Relaxed structures: MgLa2Ni3Sb4

One point defect at a time was put into MgLa2Ni3Sb4: Ni vacancy (5-fold site); Ni-on-Sb antisite (site 3 of 3); Sb interstitial. The perfect cell has 30 atoms. Its lattice was held, and the atoms relaxed.

A neutral Ni vacancy (5-fold site) in MgLa2Ni3Sb4 (P-4m2), 30-atom cell, relaxed in r2SCAN:
29
Lattice="4.5226 -4.5226 0 4.5226 9.0452 0 0 0 10.5627" pbc="T T T"
Mg 4.523 0 0.006
Ni 6.866 2.246 0.022
Ni 2.261 2.261 0.012
Ni 6.702 6.799 0.022
Sb 6.784 4.523 1.541
Sb 2.258 -0.002 1.562
Sb 2.265 4.524 1.562
La 4.518 -2.271 2.74
La 4.527 2.271 2.74
La 4.523 6.784 2.712
Ni 2.25 -0.014 4.103
Ni 2.273 4.537 4.103
Ni 6.784 4.523 4.087
Sb 4.523 0 5.265
Sb 2.261 2.261 5.261
Sb 6.776 2.278 5.306
Sb 4.54 4.518 5.31
Sb 9.028 4.527 5.31
Sb 6.792 6.767 5.306
Ni 4.555 -2.233 6.476
Ni 4.49 2.233 6.476
La 2.268 0.002 7.8
La 6.777 -0.002 7.8
La 6.784 4.523 7.819
Sb 4.523 6.784 8.886
Sb 4.525 -2.275 9.037
Sb 4.52 2.275 9.037
Mg 4.509 4.608 10.545
Mg 4.536 8.96 10.545

A neutral Ni vacancy (5-fold site) in MgLa2Ni3Sb4 (P-4m2), 30-atom cell, relaxed in PBEsol:
29
Lattice="4.4777 -4.4777 0 4.4777 8.9555 0 0 0 10.4624" pbc="T T T"
Mg 4.478 0 0.01
Ni 2.239 2.239 0.023
Sb 6.717 4.478 1.521
Sb 2.229 -0.003 1.552
Sb 2.249 4.48 1.552
La 4.472 -2.253 2.704
La 4.483 2.253 2.704
La 4.478 6.717 2.703
Ni 6.717 4.478 4.037
Ni 2.223 -0.019 4.059
Ni 2.255 4.497 4.059
Sb 4.478 0 5.219
Sb 2.239 2.239 5.215
Sb 6.723 2.256 5.273
Sb 4.494 4.488 5.276
Sb 8.939 4.467 5.276
Sb 6.71 6.7 5.273
Ni 4.503 -2.217 6.445
Ni 4.452 2.217 6.445
La 2.265 0.018 7.746
La 6.691 -0.018 7.746
La 6.717 4.478 7.759
Sb 4.478 6.717 8.664
Sb 4.473 -2.276 8.973
Sb 4.483 2.276 8.973
Mg 4.463 4.646 10.431
Mg 4.492 8.788 10.431
Ni 6.816 2.222 10.452
Ni 6.617 6.734 10.452

A neutral Ni-on-Sb antisite (site 3 of 3) in MgLa2Ni3Sb4 (P-4m2), 30-atom cell, relaxed in r2SCAN:
30
Lattice="4.5226 -4.5226 0 4.5226 9.0452 0 0 0 10.5627" pbc="T T T"
Ni 2.214 -2.21 0.03
Mg 4.523 0 -0.001
Ni 6.831 2.21 0.03
Ni 2.261 2.261 0.074
Sb 2.215 -0.001 1.524
Sb 2.307 4.523 1.524
Sb 6.784 4.523 1.494
La 4.537 -2.276 2.693
La 4.508 2.276 2.693
La 4.523 6.784 2.819
Ni 2.27 0.013 4.098
Ni 6.775 -0.013 4.098
Ni 6.784 4.523 4.09
Sb 4.53 -4.499 5.291
Sb 2.29 -2.259 5.283
Sb 4.523 0 5.315
Sb 2.261 2.261 5.333
Sb 6.756 2.259 5.283
Sb 4.515 4.499 5.291
Ni 4.523 6.784 6.354
Ni 4.528 -2.252 6.554
Ni 4.517 2.252 6.554
La 2.227 -0.097 7.899
La 6.818 0.097 7.899
La 6.784 4.523 7.871
Ni 4.523 6.784 8.621
Sb 4.52 -2.401 9.153
Sb 4.525 2.401 9.153
Mg 4.546 5.145 10.427
Mg 4.499 8.423 10.427

A neutral Ni-on-Sb antisite (site 3 of 3) in MgLa2Ni3Sb4 (P-4m2), 30-atom cell, relaxed in PBEsol:
30
Lattice="4.4777 -4.4777 0 4.4777 8.9555 0 0 0 10.4624" pbc="T T T"
Ni 2.219 -2.191 0.043
Ni 6.737 2.191 0.043
Ni 2.239 2.239 0.067
Sb 2.185 0.006 1.512
Sb 2.293 4.472 1.512
Sb 6.717 4.478 1.485
La 4.49 -2.244 2.669
La 4.466 2.244 2.669
La 4.478 6.717 2.786
Ni 2.253 0.018 4.043
Ni 6.702 -0.018 4.043
Ni 6.717 4.478 4.03
Sb 4.486 -4.451 5.234
Sb 2.268 -2.236 5.226
Sb 6.687 2.236 5.226
Sb 4.469 4.451 5.234
Sb 4.478 0 5.272
Sb 2.239 2.239 5.292
Ni 4.478 6.717 6.292
Ni 4.478 -2.233 6.515
Ni 4.477 2.233 6.515
La 2.211 -0.101 7.826
La 6.745 0.101 7.826
La 6.717 4.478 7.781
Ni 4.478 6.717 8.544
Sb 4.478 -2.39 9.071
Sb 4.478 2.39 9.071
Mg 4.506 5.078 10.325
Mg 4.45 8.355 10.325
Mg 4.478 0 10.458

A neutral Sb interstitial in MgLa2Ni3Sb4 (P-4m2), 30-atom cell, relaxed in r2SCAN:
31
Lattice="4.5226 -4.5226 0 4.5226 9.0452 0 0 0 10.5627" pbc="T T T"
Mg 0 0 0.125
Ni 6.668 2.019 0.096
Ni 2.377 2.504 0.096
Mg 4.551 -0.005 0.153
Mg 4.494 4.528 0.153
Sb 2.261 -2.261 0.6
Sb 2.261 4.523 1.739
Sb 2.236 0.482 1.75
Sb 6.809 4.04 1.75
La 4.48 -2.167 2.983
La 4.523 2.261 2.96
La 4.565 6.689 2.983
Ni 2.235 0.074 4.232
Ni 6.811 4.449 4.232
Ni 2.261 4.523 4.245
Sb 2.261 -2.261 5.333
Sb 0 0 5.426
Sb 4.508 0.031 5.404
Sb 6.805 2.222 5.419
Sb 2.24 2.301 5.419
Sb 4.538 4.492 5.404
Ni 4.414 -2.24 6.58
Ni 4.523 2.261 6.608
Ni 4.631 6.763 6.58
La 2.325 0.186 7.815
La 6.72 4.336 7.815
La 2.261 4.523 7.882
Ni 2.261 -2.261 8.637
Sb 4.806 -2.239 9.025
Sb 4.24 6.761 9.025
Sb 4.523 2.261 9.147

A neutral Sb interstitial in MgLa2Ni3Sb4 (P-4m2), 30-atom cell, relaxed in PBEsol:
31
Lattice="4.4777 -4.4777 0 4.4777 8.9555 0 0 0 10.4624" pbc="T T T"
Mg 0 0 0.123
Ni 6.545 2.055 0.133
Ni 2.411 2.423 0.133
Mg 4.473 0.051 0.176
Mg 4.482 4.427 0.176
Sb 2.239 -2.239 0.39
Sb 2.239 4.478 1.718
Sb 2.199 0.43 1.78
Sb 6.757 4.048 1.78
La 4.402 -2.154 2.926
La 4.478 2.239 2.937
La 4.554 6.632 2.926
Ni 2.209 0.04 4.215
Ni 6.746 4.438 4.215
Ni 2.239 4.478 4.188
Sb 2.239 -2.239 5.348
Sb 0 0 5.4
Sb 4.467 0.023 5.353
Sb 6.757 2.2 5.36
Sb 2.198 2.278 5.36
Sb 4.488 4.455 5.353
Ni 4.478 2.239 6.54
Ni 4.395 -2.208 6.576
Ni 4.56 6.686 6.576
La 2.305 0.224 7.763
La 6.65 4.254 7.763
La 2.239 4.478 7.814
Ni 2.239 -2.239 8.248
Sb 4.78 -2.187 8.996
Sb 4.478 2.239 9.029
Sb 4.175 6.665 8.996
